Relaxed structures: Zr4PtZn

Films of Zr4PtZn with (100) faces were cut to different thicknesses. Each has the bulk's composition, and bare surfaces. Indices refer to the conventional cell of the ordered crystal (C2/m). On the tetragonal axes of the simpler crystal in which Zn and Pt aren't told apart, (100) is of the type {001}. The in-plane lattice was held at the bulk's, and all atoms relaxed.

Zr4PtZn (C2/m), relaxed in LDA (VASP):
{"group": "C2/m", "cell": {"a": 11.165, "b": 3.301, "c": 6.487, "beta": 106.51}, "sites": [["Pt", "2a", 0, 0, 0], ["Zn", "2c", 0, 0, 0.5], ["Zr", "4i", 0.155, 0.5, 0.8285], ["Zr", "4i", 0.1569, 0.5, 0.3294]]}

The (100) surface of Zr4PtZn (C2/m), 5.4 Å film, relaxed in LDA (VASP) (doubtful: the cell's symmetry or starting geometry may have kept it from a lower structure):
6
Lattice="3.3013 0 0 0 6.4875 0 0 0 16.3599" pbc="T T F"
Zr 0 3.219 6.61
Zr 0 6.437 6.66
Zn 1.651 1.655 8.18
Pt 1.651 4.899 8.18
Zr 0 0.092 9.75
Zr 0 3.361 9.699

The (100) surface of Zr4PtZn (C2/m), 10.7 Å film, relaxed in LDA (VASP):
12
Lattice="3.3013 0 0 0 6.4875 0 0 0 21.7168" pbc="T T F"
Zr 0 0.346 6.447
Zr 0 3.383 6.802
Pt 1.651 5.357 7.917
Zn 1.651 1.627 8.316
Zr 0 3.419 9.741
Zr 0 6.486 9.923
Zr 1.651 1.725 11.794
Zr 1.651 4.791 11.976
Zn 0 0.096 13.401
Pt 0 2.853 13.799
Zr 1.651 4.828 14.915
Zr 1.651 1.377 15.269

The (100) surface of Zr4PtZn (C2/m), 16.1 Å film, relaxed in LDA (VASP) (doubtful: the cell's symmetry or starting geometry may have kept it from a lower structure):
18
Lattice="3.3013 0 0 0 6.4875 0 0 0 27.0737" pbc="T T F"
Zr 0 0.048 6.526
Zr 0 3.269 6.661
Pt 1.651 5.061 8.13
Zn 1.651 1.581 8.157
Zr 0 3.3 9.8
Zr 0 0.053 9.887
Zr 1.651 1.688 11.856
Zr 1.651 4.907 11.882
Zn 0 0.067 13.537
Pt 0 3.311 13.537
Zr 1.651 1.715 15.191
Zr 1.651 4.934 15.218
Zr 0 0.081 17.186
Zr 0 3.322 17.273
Pt 1.651 1.561 18.944
Zn 1.651 5.041 18.916
Zr 0 3.353 20.413
Zr 0 0.087 20.548

The (100) surface of Zr4PtZn (C2/m), 21.4 Å film, relaxed in LDA (VASP):
24
Lattice="3.3013 0 0 0 6.4875 0 0 0 32.4307" pbc="T T F"
Zr 0 0.11 6.485
Zr 0 3.31 6.704
Pt 1.651 5.198 8.104
Zn 1.651 1.584 8.174
Zr 0 3.36 9.746
Zr 0 0.084 9.92
Zr 1.651 1.767 11.829
Zr 1.651 4.912 11.91
Zn 0 0.17 13.455
Pt 0 3.239 13.622
Zr 1.651 1.678 15.25
Zr 1.651 4.991 15.168
Zr 0 3.356 17.181
Zr 0 0.043 17.263
Pt 1.651 1.795 18.809
Zn 1.651 4.864 18.976
Zr 0 0.121 20.521
Zr 0 3.267 20.601
Zr 1.651 4.95 22.511
Zr 1.651 1.673 22.685
Zn 0 3.449 24.256
Pt 0 6.323 24.327
Zr 1.651 1.723 25.727
Zr 1.651 4.924 25.946
